Relaxed structures: TiS2

In TiS2, one Ti atom in 9 was replaced by As, Y or Rh. All runs used one cell of 27 atoms, in which the atoms and the lattice relaxed.

As substituting for Ti in TiS2 (P-3m1), 1 in 9, relaxed in r2SCAN+D3(BJ):
{"group": "R-3m", "cell": {"a": 10.279, "c": 16.93}, "sites": [["As", "3a", 0, 0, 0], ["S", "18h", 0.1082, 0.5541, 0.586], ["S", "18h", 0.1104, 0.2207, 0.2501], ["S", "18h", 0.1106, 0.2211, 0.5838], ["Ti", "6c", 0, 0, 0.3346], ["Ti", "18f", 0, 0.3374, 0]]}

As substituting for Ti in TiS2 (P-3m1), 1 in 9, relaxed in rVV10:
{"group": "R-3m", "cell": {"a": 10.436, "c": 16.906}, "sites": [["As", "3a", 0, 0, 0], ["S", "18h", 0.1025, 0.5512, 0.5837], ["S", "18h", 0.1103, 0.2206, 0.25], ["S", "18h", 0.1107, 0.2213, 0.5829], ["Ti", "6c", 0, 0, 0.3335], ["Ti", "18f", 0, 0.3352, 0]]}

As substituting for Ti in TiS2 (P-3m1), 1 in 9, relaxed in r2SCAN+rVV10:
{"group": "R-3m", "cell": {"a": 10.304, "c": 17.008}, "sites": [["As", "3a", 0, 0, 0], ["S", "18h", 0.1079, 0.554, 0.5863], ["S", "18h", 0.1104, 0.2207, 0.2505], ["S", "18h", 0.1106, 0.2211, 0.5842], ["Ti", "6c", 0, 0, 0.3346], ["Ti", "18f", 0, 0.3373, 0]]}

Y substituting for Ti in TiS2 (P-3m1), 1 in 9, relaxed in r2SCAN+D3(BJ):
{"group": "R-3m", "cell": {"a": 10.419, "c": 16.905}, "sites": [["S", "18h", 0.0881, 0.544, 0.5822], ["S", "18h", 0.1098, 0.2196, 0.2522], ["S", "18h", 0.1108, 0.2217, 0.5839], ["Ti", "6c", 0, 0, 0.3357], ["Ti", "18f", 0, 0.3366, 0], ["Y", "3a", 0, 0, 0]]}

Y substituting for Ti in TiS2 (P-3m1), 1 in 9, relaxed in rVV10:
{"group": "R-3m", "cell": {"a": 10.534, "c": 16.996}, "sites": [["S", "18h", 0.0884, 0.5442, 0.5816], ["S", "18h", 0.1098, 0.2196, 0.2516], ["S", "18h", 0.1108, 0.2217, 0.5832], ["Ti", "6c", 0, 0, 0.3358], ["Ti", "18f", 0, 0.3367, 0], ["Y", "3a", 0, 0, 0]]}

Y substituting for Ti in TiS2 (P-3m1), 1 in 9, relaxed in r2SCAN+rVV10:
{"group": "R-3m", "cell": {"a": 10.438, "c": 17.001}, "sites": [["S", "18h", 0.0881, 0.5441, 0.5825], ["S", "18h", 0.1098, 0.2195, 0.2526], ["S", "18h", 0.1109, 0.2217, 0.5843], ["Ti", "6c", 0, 0, 0.3358], ["Ti", "18f", 0, 0.3367, 0], ["Y", "3a", 0, 0, 0]]}

Rh substituting for Ti in TiS2 (P-3m1), 1 in 9, relaxed in r2SCAN+D3(BJ):
{"group": "R-3m", "cell": {"a": 10.133, "c": 17.028}, "sites": [["Rh", "3a", 0, 0, 0], ["S", "18h", 0.11, 0.22, 0.9156], ["S", "18h", 0.1101, 0.555, 0.2503], ["S", "18h", 0.1105, 0.5552, 0.9179], ["Ti", "6c", 0, 0, 0.3317], ["Ti", "18f", 0, 0.3278, 0]]}

Rh substituting for Ti in TiS2 (P-3m1), 1 in 9, relaxed in rVV10:
{"group": "R-3m", "cell": {"a": 10.26, "c": 17.11}, "sites": [["Rh", "3a", 0, 0, 0], ["S", "18h", 0.1099, 0.555, 0.2497], ["S", "18h", 0.1106, 0.5553, 0.9174], ["S", "18h", 0.1106, 0.2213, 0.9146], ["Ti", "6c", 0, 0, 0.3315], ["Ti", "18f", 0, 0.3276, 0]]}

Rh substituting for Ti in TiS2 (P-3m1), 1 in 9, relaxed in r2SCAN+rVV10:
{"group": "R-3m", "cell": {"a": 10.158, "c": 17.094}, "sites": [["Rh", "3a", 0, 0, 0], ["S", "18h", 0.1099, 0.2199, 0.9159], ["S", "18h", 0.11, 0.555, 0.2505], ["S", "18h", 0.1105, 0.5552, 0.9182], ["Ti", "6c", 0, 0, 0.3317], ["Ti", "18f", 0, 0.3278, 0]]}
